Relaxed structures: ZrSiS

One point defect at a time was put into strained ZrSiS: Si vacancy; S interstitial. The perfect cell has 24 atoms. Its lattice was held, and the atoms relaxed.

ZrSiS (P4/nmm), under -2.4% of biaxial strain in the (001) plane, relaxed in PBEsol (VASP):
{"group": "P4/nmm", "origin": 2, "cell": {"a": 3.438, "c": 8.164}, "sites": [["S", "2c", 0.25, 0.25, 0.6214], ["Si", "2a", 0.25, 0.75, 0], ["Zr", "2c", 0.25, 0.25, 0.2677]]}

A neutral Si vacancy in ZrSiS (P4/nmm), under -2.4% of biaxial strain in the (001) plane, 24-atom cell, relaxed in PBEsol (VASP):
{"group": "I-4m2", "cell": {"a": 6.876, "c": 16.327}, "sites": [["S", "8i", 0, 0.2467, 0.6871], ["S", "8i", 0, 0.2493, 0.1909], ["Si", "2a", 0, 0, 0], ["Si", "4f", 0, 0.5, 0.5004], ["Si", "8g", 0.2424, 0.2424, 0.5], ["Zr", "8i", 0, 0.2508, 0.8661], ["Zr", "8i", 0, 0.2569, 0.3658]]}

A neutral S interstitial in ZrSiS (P4/nmm), under -2.4% of biaxial strain in the (001) plane, 24-atom cell, relaxed in PBEsol (VASP):
25
Lattice="0 -6.8764 0 6.8764 0 0 -3.4382 -3.4382 8.1637" pbc="T T T"
Si 0 -6.845 0.017
Si 0 -3.532 0.007
Si 3.438 -2.038 1.015
Zr 1.736 -6.868 2.152
Zr 5.141 -6.868 2.152
Zr 1.646 -3.457 2.267
Zr 5.231 -3.457 2.267
S 3.438 -5.157 3.054
S 0 -1.706 3.087
S 0 -5.236 3.163
S 3.438 -1.715 3.308
S -1.719 -6.952 4.985
S 1.719 -6.952 4.985
S -1.742 -3.565 5
S 1.742 -3.565 5
Zr 0 -8.794 5.749
Zr 3.438 -5.274 5.898
Zr 3.438 -8.657 5.991
Zr 0 -5.252 6.068
S 0 -7.265 7.603
Si 0 -10.272 8.076
Si -1.717 -8.62 8.134
Si 1.717 -8.62 8.134
Si -1.929 -5.153 8.091
Si 1.929 -5.153 8.091
